Relaxed structures: LaTe

In LaTe, a fraction x of the La atoms was replaced by Pb. Every composition used one cell of 8 atoms with 4 of these sites, and the atoms and the lattice relaxed.

LaTe (Fm-3m), relaxed in rev-vdW-DF2 (CP2K):
{"group": "Fm-3m", "cell": {"a": 6.488}, "sites": [["La", "4a", 0, 0, 0], ["Te", "4b", 0, 0, 0.5]]}

La3PbTe4 (Pm-3m), relaxed in LDA (Quantum ESPRESSO):
{"group": "Pm-3m", "cell": {"a": 6.373}, "sites": [["La", "3c", 0, 0.5, 0.5], ["Pb", "1a", 0, 0, 0], ["Te", "1b", 0.5, 0.5, 0.5], ["Te", "3d", 0, 0, 0.5]]}

La3PbTe4 (Pm-3m), relaxed in rev-vdW-DF2 (CP2K):
{"group": "Pm-3m", "cell": {"a": 6.53}, "sites": [["La", "3c", 0, 0.5, 0.5], ["Pb", "1a", 0, 0, 0], ["Te", "1b", 0.5, 0.5, 0.5], ["Te", "3d", 0, 0, 0.5]]}

LaPbTe2 (P4/mmm), relaxed in PBEsol (VASP):
{"group": "P4/mmm", "cell": {"a": 4.546, "c": 6.481}, "sites": [["La", "1d", 0.5, 0.5, 0.5], ["Pb", "1a", 0, 0, 0], ["Te", "1b", 0, 0, 0.5], ["Te", "1c", 0.5, 0.5, 0]]}

LaPbTe2 (P4/mmm), relaxed in LDA (Quantum ESPRESSO):
{"group": "P4/mmm", "cell": {"a": 4.505, "c": 6.423}, "sites": [["La", "1d", 0.5, 0.5, 0.5], ["Pb", "1a", 0, 0, 0], ["Te", "1b", 0, 0, 0.5], ["Te", "1c", 0.5, 0.5, 0]]}

LaPbTe2 (P4/mmm), relaxed in rev-vdW-DF2 (CP2K):
{"group": "P4/mmm", "cell": {"a": 4.629, "c": 6.596}, "sites": [["La", "1d", 0.5, 0.5, 0.5], ["Pb", "1a", 0, 0, 0], ["Te", "1b", 0, 0, 0.5], ["Te", "1c", 0.5, 0.5, 0]]}

LaPb3Te4 (Pm-3m), relaxed in LDA (Quantum ESPRESSO):
{"group": "Pm-3m", "cell": {"a": 6.4}, "sites": [["La", "1b", 0.5, 0.5, 0.5], ["Pb", "3d", 0, 0, 0.5], ["Te", "1a", 0, 0, 0], ["Te", "3c", 0, 0.5, 0.5]]}

LaPb3Te4 (Pm-3m), relaxed in rev-vdW-DF2 (CP2K):
{"group": "Pm-3m", "cell": {"a": 6.593}, "sites": [["La", "1b", 0.5, 0.5, 0.5], ["Pb", "3d", 0, 0, 0.5], ["Te", "1a", 0, 0, 0], ["Te", "3c", 0, 0.5, 0.5]]}
